Hexagonal Ti3AgN from first principles

Ti3AgN was modelled from Ti3AuN (P63/mmc) by replacing Au by Ag.

How was it computed?
The geometry is from r2SCAN (our DFT code, 500 eV cutoff) under symmetry constraints. Values from PBEsol (our DFT code) follow a separate relaxation.

Computing times, on virtual CPUs of a shared AMD EPYC server
Method | k-points | One run
r2SCAN (our DFT code) | 6×6×6 | 40 s on 1 CPU
PBEsol (our DFT code) | 6×6×6 | 16 s on 1 CPU
SCAN+rVV10 (VASP) | 6×6×6 | not given
MS2 (VASP) | 6×6×6 | not given
HSE06 (our DFT code) | 6×6×6 | 44 s on 6 CPUs
One run is the wall time to compute the 10-atom cell from scratch, at fixed geometry with those k-points, plus any analysis of its bands, orbitals and charges, which differs between methods.

The resistivity is only the part that phonons cause in a perfect, ordered crystal, by the Boltzmann equation with harmonic phonons and no thermal expansion. In tests, half of 74 compounds measured 1.1 to 2 times r2SCAN's value, or 1.2 to 2.1 times PBEsol's, in part from their defects. A quarter measured more, carbides often several times as much, and a few about a third less than was computed. With a mean free path under about 3 nm a real metal's resistivity begins to saturate. That is left out, and may be why PBEsol puts titanium's and vanadium's about 25% high. Vanadium's is 60% high in r2SCAN, which makes its coupling too strong. The mean over directions is the inverse of the mean conductivity, and is near a polycrystal's value.

Where are the atoms?
{"space_group": "P63/mmc (No. 194)", "abc_angstrom": [5.754, 5.754, 4.959], "angles": [90, 90, 120], "sites": [["N", "2a", 0, 0, 0], ["Ti", "6h", 0.3308, 0.1654, 0.25], ["Ag", "2c", 0.3333, 0.6667, 0.25]]}

What is known of its stability?
At 0 K, r2SCAN finds no imaginary vibration in a supercell of 80 atoms.

What does the calculation predict?
Formation energy (eV/atom): r2SCAN gives −0.764, PBEsol gives −0.795
Volume per atom (Å³): r2SCAN gives 14.22, PBEsol gives 13.90
Resistivity from phonons at 300 K (mean over directions), in μΩ cm: r2SCAN gives 86.7, PBEsol gives 64.5
Bulk modulus (GPa): PBEsol gives 148

It has no band gap in r2SCAN, and the states at the Fermi level are mainly Ti d. It has none in HSE06 either.